Relaxed structures: TiNbWN3

In TiNbWN3, every Nb atom was replaced by V, Zr or Ru. Each began in the structure of TiNbWN3, and the atoms and the lattice relaxed within its symmetry.

TiNbWN3 (P-6), relaxed in r2SCAN+SOC (our DFT code):
{"group": "P-6", "cell": {"a": 4.999, "c": 2.815}, "sites": [["N", "3j", 0.0085, 0.3352, 0], ["Nb", "1f", "2/3", "1/3", 0.5], ["Ti", "1b", 0, 0, 0.5], ["W", "1d", "1/3", "2/3", 0.5]]}

TiNbWN3 (P-6), relaxed in MS-B86bl (VASP):
{"group": "P-6", "cell": {"a": 5.006, "c": 2.821}, "sites": [["N", "3j", 0.0076, 0.3353, 0], ["Nb", "1f", "2/3", "1/3", 0.5], ["Ti", "1b", 0, 0, 0.5], ["W", "1d", "1/3", "2/3", 0.5]]}

TiVWN3 (P-6), relaxed in PBEsol (our DFT code):
{"group": "P-6", "cell": {"a": 4.846, "c": 2.726}, "sites": [["N", "3j", 0.3384, 0.0044, 0], ["Ti", "1b", 0, 0, 0.5], ["V", "1f", "2/3", "1/3", 0.5], ["W", "1d", "1/3", "2/3", 0.5]]}

TiVWN3 (P-6), relaxed in MS-B86bl (VASP):
{"group": "P-6", "cell": {"a": 4.887, "c": 2.749}, "sites": [["N", "3j", 0.3374, 0.0029, 0], ["Ti", "1b", 0, 0, 0.5], ["V", "1f", "2/3", "1/3", 0.5], ["W", "1d", "1/3", "2/3", 0.5]]}

TiZrWN3 (P-6), relaxed in PBEsol (our DFT code):
{"group": "P-6", "cell": {"a": 5.075, "c": 2.811}, "sites": [["N", "3j", 0.021, 0.3401, 0], ["Ti", "1b", 0, 0, 0.5], ["W", "1d", "1/3", "2/3", 0.5], ["Zr", "1f", "2/3", "1/3", 0.5]]}

TiZrWN3 (P-6), relaxed in r2SCAN+SOC (our DFT code):
{"group": "P-6", "cell": {"a": 5.107, "c": 2.827}, "sites": [["N", "3j", 0.0208, 0.3407, 0], ["Ti", "1b", 0, 0, 0.5], ["W", "1d", "1/3", "2/3", 0.5], ["Zr", "1f", "2/3", "1/3", 0.5]]}

TiZrWN3 (P-6), relaxed in MS-B86bl (VASP):
{"group": "P-6", "cell": {"a": 5.116, "c": 2.835}, "sites": [["N", "3j", 0.0204, 0.341, 0], ["Ti", "1b", 0, 0, 0.5], ["W", "1d", "1/3", "2/3", 0.5], ["Zr", "1f", "2/3", "1/3", 0.5]]}

TiRuWN3 (P-6), unstable to distortion according to a learned potential, relaxed in PBEsol (our DFT code):
{"group": "P-6", "cell": {"a": 4.917, "c": 2.774}, "sites": [["N", "3j", 0.023, 0.3352, 0], ["Ru", "1f", "2/3", "1/3", 0.5], ["Ti", "1b", 0, 0, 0.5], ["W", "1d", "1/3", "2/3", 0.5]]}

TiRuWN3 (P-6), unstable to distortion according to a learned potential, relaxed in MS-B86bl (VASP):
{"group": "P-6", "cell": {"a": 4.954, "c": 2.797}, "sites": [["N", "3j", 0.0243, 0.3357, 0], ["Ru", "1f", "2/3", "1/3", 0.5], ["Ti", "1b", 0, 0, 0.5], ["W", "1d", "1/3", "2/3", 0.5]]}

TiZrWN3 (P-6), held on the lattice of TiNbWN3, relaxed in r2SCAN (our DFT code):
{"group": "P-6", "cell": {"a": 5.0, "c": 2.816}, "sites": [["N", "3j", 0.0199, 0.3386, 0], ["Ti", "1b", 0, 0, 0.5], ["W", "1d", "1/3", "2/3", 0.5], ["Zr", "1f", "2/3", "1/3", 0.5]]}

TiZrWN3 (P-6), held on the lattice of TiNbWN3, relaxed in PBEsol (our DFT code):
{"group": "P-6", "cell": {"a": 4.972, "c": 2.801}, "sites": [["N", "3j", 0.0199, 0.3378, 0], ["Ti", "1b", 0, 0, 0.5], ["W", "1d", "1/3", "2/3", 0.5], ["Zr", "1f", "2/3", "1/3", 0.5]]}

TiZrWN3 (P-6), held on the lattice of TiNbWN3, relaxed in MS-B86bl (VASP):
{"group": "P-6", "cell": {"a": 5.006, "c": 2.821}, "sites": [["N", "3j", 0.0193, 0.3385, 0], ["Ti", "1b", 0, 0, 0.5], ["W", "1d", "1/3", "2/3", 0.5], ["Zr", "1f", "2/3", "1/3", 0.5]]}
